Crystal record: Ti2HfNbRu4 (P4/mmm)

This crystal was modelled from Ti2TaNbRu4 (P4/mmm; itself made from TiTaRu2 by substitution) by replacing Ta by Hf.

Method
The geometry is from r2SCAN (500 eV cutoff) under symmetry constraints. Values from the hybrid HSE06 follow a separate relaxation.

Computing times, on virtual CPUs of a shared Intel Xeon server
Method | k-points | One run
r2SCAN | 8×8×6 | 97 s on 1 CPU
r2SCAN+D3(BJ) | 8×8×6 | 2.2 min on 1 CPU
HSE06 | 7×7×5 | 44 s on 6 CPUs
HSEsol+SOC | 7×7×5 | 2 min on 16 CPUs
One run is the wall time to compute the 8-atom cell from scratch, at fixed geometry with those k-points, plus any analysis of its bands, orbitals and charges, which differs between methods.

The resistivity is only the part that phonons cause in a perfect, ordered crystal, by the Boltzmann equation with harmonic phonons and no thermal expansion. In tests, half of 74 compounds measured 1.1 to 2 times r2SCAN's value, or 1.2 to 2.1 times PBEsol's, in part from their defects. A quarter measured more, carbides often several times as much, and a few about a third less than was computed. Spin-orbit coupling is left out, and can matter with Hf: in tests with Ta, W, Re, Ir and Pt, leaving it out put the resistivity 4 to 36% low. The mean over directions is the inverse of the mean conductivity, and is near a polycrystal's value. HSE06 tends to make a metal's bands too wide and its moments too large, so a GGA is often nearer to measurement.

Structure
The crystal is tetragonal (P4/mmm). Its primitive cell in extended XYZ format, in Å:
8
Lattice="4.4304 0 0 0 4.4304 0 0 0 6.2683" pbc="T T T"
Ti 0 0 3.134
Ti 2.215 2.215 0
Nb 0 0 0
Ru 0 2.215 4.724
Ru 0 2.215 1.544
Ru 2.215 0 1.544
Ru 2.215 0 4.724
Hf 2.215 2.215 3.134

Stability
At 0 K, r2SCAN finds no imaginary vibration in a supercell of 144 atoms.

Properties
Property | Method and value
Formation energy (eV/atom) | r2SCAN gives −0.686, HSE06 gives −0.824
Volume per atom (Å³) | r2SCAN gives 15.38, HSE06 gives 15.22
Resistivity from phonons at 300 K (mean over directions), in μΩ cm | r2SCAN gives 14.3

It has no band gap in r2SCAN, and the states at the Fermi level are mainly Ru d and Ti d. It has none in HSE06 or HSEsol+SOC either.